Relaxed structures: ZrNi4Zn

One point defect at a time was put into ZrNi4Zn: Ni vacancy; Ni-on-Zr antisite. The perfect cell has 24 atoms. Its lattice was held, and the atoms relaxed.

A neutral Ni vacancy in ZrNi4Zn (F-43m), 24-atom cell, relaxed in PBEsol (VASP):
{"group": "R3m", "cell": {"a": 9.452, "c": 11.576}, "sites": [["Ni", "9b", 0.0831, 0.1662, 0.7875], ["Ni", "9b", 0.1636, 0.0818, 0.4649], ["Ni", "9b", 0.1676, 0.3352, 0.9572], ["Ni", "18c", 0.0831, 0.4153, 0.7912], ["Zn", "3a", 0, 0, 0.2495], ["Zn", "9b", 0.0003, 0.5002, 0.2494], ["Zr", "3a", 0, 0, 0.999], ["Zr", "9b", 0.0001, 0.5001, 0.0011]]}

A neutral Ni-on-Zr antisite in ZrNi4Zn (F-43m), 24-atom cell, relaxed in PBEsol (VASP):
{"group": "P-43m", "cell": {"a": 6.683}, "sites": [["Ni", "1a", 0, 0, 0], ["Ni", "4e", 0.3757, 0.3757, 0.3757], ["Ni", "12i", 0.1239, 0.1239, 0.3741], ["Zn", "4e", 0.2306, 0.2306, 0.7694], ["Zr", "3c", 0, 0.5, 0.5]]}
